Relaxed structures: GeSi5

In GeSi5, one Si atom in 25 (site 2 of 3) was replaced by B, Mg or Al. All runs used one cell of 30 atoms, in which the atoms and the lattice relaxed.

B substituting for Si (site 2 of 3) in GeSi5 (I-4m2), 1 in 25, relaxed in PBEsol (VASP):
30
Lattice="-7.6657 3.8326 0 3.832 7.6636 0 1.9168 -5.7481 -8.0925" pbc="T T T"
Si 3.833 0 -8.089
Si 0.23 -3.841 -7.941
Si -4.063 0.009 -7.941
B 1.917 -3.832 -6.758
Si -1.992 0.022 -6.772
Si 1.992 3.81 -6.772
Si 1.895 -0.077 -6.743
Si -1.896 3.909 -6.743
Si 1.907 -2.148 -5.586
Si -1.907 5.98 -5.586
Si -1.916 -1.916 -5.433
Si 1.926 1.877 -5.424
Si -1.927 1.955 -5.424
Ge 0.04 -1.952 -4.086
Ge -3.897 1.915 -4.086
Ge -3.769 5.75 -4.086
Ge -0.04 5.784 -4.086
Ge 0 1.916 -4.035
Si 0.021 -0.032 -2.673
Si -3.833 3.832 -2.662
Si -0.021 3.864 -2.673
Si -3.863 7.642 -2.652
Si 0.029 7.686 -2.652
Si -1.914 3.774 -1.295
Si 1.881 3.795 -1.295
Si -5.752 3.891 -1.295
Si -1.917 7.664 -1.344
Si 1.951 7.7 -1.295
Si -1.954 5.739 -0.004
Si -1.88 9.589 -0.004

Mg substituting for Si (site 2 of 3) in GeSi5 (I-4m2), 1 in 25, relaxed in PBEsol (VASP):
30
Lattice="-7.8044 3.9051 0 3.9007 7.8073 0 1.9518 -5.8562 -8.2069" pbc="T T T"
Si 0.057 0.004 -8.189
Si -0.057 3.9 -8.189
Mg 1.952 -3.904 -6.876
Si -1.882 -0.038 -6.859
Si 1.882 3.942 -6.859
Si 1.99 0.068 -6.845
Si -1.99 3.836 -6.845
Si -1.951 -1.952 -5.493
Si -1.951 1.897 -5.519
Si 1.95 2.007 -5.519
Si 1.969 -1.781 -5.433
Si -1.97 5.684 -5.433
Ge 0.007 -1.913 -4.093
Ge -3.878 1.948 -4.092
Ge 0 1.952 -4.12
Ge -0.008 5.817 -4.093
Ge -3.926 5.861 -4.092
Si -0.022 0.032 -2.68
Si -3.902 3.905 -2.69
Si 0.022 3.872 -2.68
Si -3.875 7.833 -2.716
Si -0.029 7.784 -2.716
Si -5.859 3.88 -1.359
Si -1.946 3.93 -1.359
Si 1.986 3.9 -1.363
Si 1.914 7.811 -1.363
Si -1.952 7.808 -1.335
Si -2.143 1.968 -0.089
Si -5.662 5.842 -0.089
Si 1.95 5.856 -0.011

Al substituting for Si (site 2 of 3) in GeSi5 (I-4m2), 1 in 25, relaxed in PBEsol (VASP):
30
Lattice="-7.7714 3.8859 0 3.8872 7.7749 0 1.9421 -5.8304 -8.1945" pbc="T T T"
Si 0.033 -0.001 -8.185
Si -0.033 3.888 -8.185
Si -1.912 -0.021 -6.856
Si 1.913 3.908 -6.856
Al 1.942 -3.887 -6.848
Si 1.964 0.033 -6.829
Si -1.963 3.854 -6.829
Si -1.943 -1.944 -5.492
Si 1.951 -1.88 -5.475
Si -1.944 1.909 -5.506
Si 1.945 1.978 -5.506
Si -1.951 5.768 -5.475
Ge 0.008 -1.915 -4.093
Ge -3.877 1.948 -4.09
Ge 0 1.944 -4.103
Ge -3.894 5.825 -4.09
Ge -0.007 5.802 -4.093
Si -0.014 0.015 -2.679
Si -3.885 3.887 -2.693
Si 0.015 3.872 -2.679
Si -3.87 7.789 -2.712
Si -0.013 7.759 -2.712
Si -5.824 3.878 -1.355
Si -1.947 3.895 -1.355
Si 1.971 3.882 -1.356
Si 1.917 7.78 -1.356
Si -1.942 7.774 -1.345
Si -2.009 1.949 -0.029
Si -5.761 5.824 -0.029
Si 1.944 5.831 -0.006
